Relaxed structures: Mg2Y3In

In Mg2Y3In, every In atom was replaced by Al, Zn or Sn. Each began in the structure of Mg2Y3In, and the atoms and the lattice relaxed within its symmetry.

Mg2Y3In (P-3m1), relaxed in optB86b-vdW (VASP):
{"group": "P-3m1", "cell": {"a": 5.299, "c": 6.488}, "sites": [["In", "1b", 0, 0, 0.5], ["Mg", "2d", "1/3", "2/3", 0.8459], ["Y", "1a", 0, 0, 0], ["Y", "2d", "1/3", "2/3", 0.334]]}

Mg2Y3In (P-3m1), relaxed in r2SCAN-L (VASP):
{"group": "P-3m1", "cell": {"a": 5.32, "c": 6.517}, "sites": [["In", "1b", 0, 0, 0.5], ["Mg", "2d", "1/3", "2/3", 0.8462], ["Y", "1a", 0, 0, 0], ["Y", "2d", "1/3", "2/3", 0.3344]]}

Mg2Y3Al (P-3m1), relaxed in optB86b-vdW (VASP):
{"group": "P-3m1", "cell": {"a": 5.229, "c": 6.409}, "sites": [["Al", "1b", 0, 0, 0.5], ["Mg", "2d", "1/3", "2/3", 0.8441], ["Y", "1a", 0, 0, 0], ["Y", "2d", "1/3", "2/3", 0.3413]]}

Mg2Y3Al (P-3m1), relaxed in r2SCAN+SOC (our DFT code):
{"group": "P-3m1", "cell": {"a": 5.275, "c": 6.473}, "sites": [["Al", "1b", 0, 0, 0.5], ["Mg", "2d", "1/3", "2/3", 0.8459], ["Y", "1a", 0, 0, 0], ["Y", "2d", "1/3", "2/3", 0.3426]]}

Mg2Y3Al (P-3m1), relaxed in r2SCAN-L (VASP):
{"group": "P-3m1", "cell": {"a": 5.239, "c": 6.425}, "sites": [["Al", "1b", 0, 0, 0.5], ["Mg", "2d", "1/3", "2/3", 0.8451], ["Y", "1a", 0, 0, 0], ["Y", "2d", "1/3", "2/3", 0.3422]]}

Mg2Y3Zn (P-3m1), relaxed in optB86b-vdW (VASP):
{"group": "P-3m1", "cell": {"a": 5.212, "c": 6.401}, "sites": [["Mg", "2d", "1/3", "2/3", 0.8482], ["Y", "1a", 0, 0, 0], ["Y", "2d", "1/3", "2/3", 0.3474], ["Zn", "1b", 0, 0, 0.5]]}

Mg2Y3Zn (P-3m1), relaxed in r2SCAN+SOC (our DFT code):
{"group": "P-3m1", "cell": {"a": 5.263, "c": 6.474}, "sites": [["Mg", "2d", "1/3", "2/3", 0.8502], ["Y", "1a", 0, 0, 0], ["Y", "2d", "1/3", "2/3", 0.3487], ["Zn", "1b", 0, 0, 0.5]]}

Mg2Y3Zn (P-3m1), relaxed in r2SCAN-L (VASP):
{"group": "P-3m1", "cell": {"a": 5.23, "c": 6.436}, "sites": [["Mg", "2d", "1/3", "2/3", 0.8491], ["Y", "1a", 0, 0, 0], ["Y", "2d", "1/3", "2/3", 0.3474], ["Zn", "1b", 0, 0, 0.5]]}

Mg2Y3Zn (P-3m1), relaxed in HSE06 (our DFT code):
{"group": "P-3m1", "cell": {"a": 5.279, "c": 6.492}, "sites": [["Mg", "2d", "1/3", "2/3", 0.8486], ["Y", "1a", 0, 0, 0], ["Y", "2d", "1/3", "2/3", 0.3456], ["Zn", "1b", 0, 0, 0.5]]}

Mg2Y3Sn (P-3m1), relaxed in optB86b-vdW (VASP):
{"group": "P-3m1", "cell": {"a": 5.279, "c": 6.484}, "sites": [["Mg", "2d", "1/3", "2/3", 0.8553], ["Sn", "1b", 0, 0, 0.5], ["Y", "1a", 0, 0, 0], ["Y", "2d", "1/3", "2/3", 0.3399]]}

Mg2Y3Sn (P-3m1), relaxed in r2SCAN+SOC (our DFT code):
{"group": "P-3m1", "cell": {"a": 5.321, "c": 6.543}, "sites": [["Mg", "2d", "1/3", "2/3", 0.8575], ["Sn", "1b", 0, 0, 0.5], ["Y", "1a", 0, 0, 0], ["Y", "2d", "1/3", "2/3", 0.3413]]}

Mg2Y3Sn (P-3m1), relaxed in r2SCAN-L (VASP):
{"group": "P-3m1", "cell": {"a": 5.296, "c": 6.506}, "sites": [["Mg", "2d", "1/3", "2/3", 0.8559], ["Sn", "1b", 0, 0, 0.5], ["Y", "1a", 0, 0, 0], ["Y", "2d", "1/3", "2/3", 0.34]]}

Mg2Y3Al (P-3m1), held on the lattice of Mg2Y3In, relaxed in optB86b-vdW (VASP):
{"group": "P-3m1", "cell": {"a": 5.299, "c": 6.488}, "sites": [["Al", "1b", 0, 0, 0.5], ["Mg", "2d", "1/3", "2/3", 0.8456], ["Y", "1a", 0, 0, 0], ["Y", "2d", "1/3", "2/3", 0.3422]]}

Mg2Y3Al (P-3m1), held on the lattice of Mg2Y3In, relaxed in r2SCAN+SOC (our DFT code):
{"group": "P-3m1", "cell": {"a": 5.346, "c": 6.554}, "sites": [["Al", "1b", 0, 0, 0.5], ["Mg", "2d", "1/3", "2/3", 0.8472], ["Y", "1a", 0, 0, 0], ["Y", "2d", "1/3", "2/3", 0.3433]]}

Mg2Y3Al (P-3m1), held on the lattice of Mg2Y3In, relaxed in r2SCAN-L (VASP):
{"group": "P-3m1", "cell": {"a": 5.32, "c": 6.517}, "sites": [["Al", "1b", 0, 0, 0.5], ["Mg", "2d", "1/3", "2/3", 0.8465], ["Y", "1a", 0, 0, 0], ["Y", "2d", "1/3", "2/3", 0.3431]]}

Mg2Y3Al (P-3m1), held on the lattice of Mg2Y3In, relaxed in HSE06 (our DFT code):
{"group": "P-3m1", "cell": {"a": 5.343, "c": 6.553}, "sites": [["Al", "1b", 0, 0, 0.5], ["Mg", "2d", "1/3", "2/3", 0.847], ["Y", "1a", 0, 0, 0], ["Y", "2d", "1/3", "2/3", 0.3427]]}
